Relaxed structures: In3NAsSb

Films of In3NAsSb with (11-20) faces were cut to different thicknesses. Each has the bulk's composition, and bare surfaces. Indices refer to the conventional cell of the ordered crystal (P3m1). The in-plane lattice was held at the bulk's, and all atoms relaxed.

In3NAsSb (P3m1), relaxed in PBE (VASP):
{"group": "P3m1", "cell": {"a": 4.172, "c": 10.652}, "sites": [["As", "1b", "1/3", "2/3", 0.7297], ["In", "1a", 0, 0, 0.6312], ["In", "1b", "1/3", "2/3", 0.9759], ["In", "1c", "2/3", "1/3", 0.3812], ["N", "1a", 0, 0, 0.4262], ["Sb", "1c", "2/3", "1/3", 0.1059]]}

The (11-20) surface of In3NAsSb (P3m1), 4.2 Å film, relaxed in PBE (VASP):
12
Lattice="10.6516 0 0 0 7.2269 0 0 0 15.0862" pbc="T T F"
Sb 9.543 1.211 5.915
As 2.643 4.031 6.064
In 0.231 3.463 7.108
In 7.019 0.812 7.287
N 5.976 6.193 7.318
In 3.881 5.97 7.425
In 3.881 2.357 7.662
N 5.976 2.58 7.768
In 7.019 4.426 7.799
In 0.231 7.076 7.978
As 2.643 0.418 9.023
Sb 9.543 4.824 9.172

The (11-20) surface of In3NAsSb (P3m1), 6.3 Å film, relaxed in PBE (VASP):
18
Lattice="10.6516 0 0 0 7.2269 0 0 0 17.1725" pbc="T T F"
Sb 9.519 1.052 5.928
As 3.005 3.532 6.123
In 0.359 3.392 6.601
In 3.926 5.906 6.827
N 6.006 6.251 6.926
In 6.816 1.019 7.021
As 2.577 0.226 8.586
In 10.497 0.351 8.586
N 6.069 2.533 8.586
In 3.82 2.627 8.586
In 6.688 4.893 8.586
Sb 9.612 4.881 8.586
In 6.816 1.019 10.151
N 6.006 6.251 10.247
In 3.926 5.906 10.346
In 0.359 3.392 10.572
As 3.005 3.532 11.05
Sb 9.519 1.052 11.245

The (11-20) surface of In3NAsSb (P3m1), 8.3 Å film, relaxed in PBE (VASP):
24
Lattice="10.6516 0 0 0 7.2269 0 0 0 19.2587" pbc="T T F"
Sb 9.471 1.062 5.795
As 3 3.572 6.027
In 0.362 3.323 6.61
In 3.948 5.864 6.956
N 6.012 6.255 7.197
In 6.921 0.991 7.265
In 0.012 0.188 8.267
In 3.84 2.56 8.407
Sb 9.599 4.819 8.563
As 2.681 0.173 8.654
N 6.057 2.501 8.654
In 6.679 4.826 8.669
In 6.679 1.213 10.589
As 2.681 3.786 10.604
N 6.057 6.114 10.604
Sb 9.599 1.206 10.695
In 3.84 6.174 10.852
In 0.012 3.801 10.991
In 6.921 4.604 11.993
N 6.012 2.642 12.062
In 3.948 2.251 12.303
In 0.362 6.937 12.648
As 3 7.185 13.232
Sb 9.471 4.676 13.464
